Computed properties of HfZr2SeSTe4 (Cm)

HfZr2SeSTe4 was built from HfZr2Se2Te4 (Cm; itself made from ZrTe2 by substitution) by replacing 50% of the Se by S in an ordered pattern.

r2SCAN+D3(BJ): meta-GGA DFT (VASP), gave the structure
rev-vdW-DF2: plane-wave DFT (VASP), relaxed for itself
optPBE-vdW: plane-wave DFT (VASP), relaxed for itself

Computing times, on virtual CPUs of a shared Intel Xeon server
Method | k-points | One run
r2SCAN+D3(BJ) (VASP) | 8×5×8 | not given
r2SCAN+D3(BJ) (GPAW) | 8×5×8 | 13 min on 8 CPUs
rev-vdW-DF2 (VASP) | 8×5×8 | not given
optPBE-vdW (VASP) | 8×5×8 | not given
LAK (VASP) | 8×5×8 | not given
HSE06+D3(BJ) (VASP) | 8×6×8 | not given
One run is the wall time to compute the 9-atom cell from scratch, at fixed geometry with those k-points, plus any analysis of its bands, orbitals and charges, which differs between methods. HSE06+D3(BJ) (VASP) takes its exact exchange from every second k-point along each axis.

The formation energy's elemental references include the S8 molecule. optPBE-vdW is a nonlocal van der Waals functional whose exchange was fitted to molecular dimers. The density of states is a broadened average over interpolated bands, and can be 20% or more from the value at the Fermi level itself. The k-mesh alone can make changes of about 3% in the density of states, so its trend here is hardly resolved.

data_HfZr2SeSTe4
_symmetry_space_group_name_H-M 'Cm'
_symmetry_Int_Tables_number 8
_cell_length_a 20.216
_cell_length_b 3.897
_cell_length_c 6.6
_cell_angle_alpha 90
_cell_angle_beta 90.68
_cell_angle_gamma 90
loop_
_atom_site_label
_atom_site_fract_x
_atom_site_fract_y
_atom_site_fract_z
S1 0.7752 0 0.7835
Se1 0.1114 0 0.7633
Zr1 0.3291 0 0.9776
Zr2 0.6684 0 0.9833
Te1 0.444 0 0.7217
Te2 0.8899 0 0.2519
Te3 0.2231 0 0.2697
Te4 0.5567 0 0.2612
Hf1 0.0024 0 0.9878

Property | r2SCAN+D3(BJ) | rev-vdW-DF2 | optPBE-vdW
Formation energy (eV/atom) | −1.249 | −1.079 | −1.101
Volume per atom (Å³) | 28.88 | 28.17 | 30.04
Density of states within 0.4 eV of E_F (states/eV per atom) | 0.21 | 0.29 | 0.28

It has no band gap in r2SCAN+D3(BJ), and the states at the Fermi level are mainly Zr d and Te p.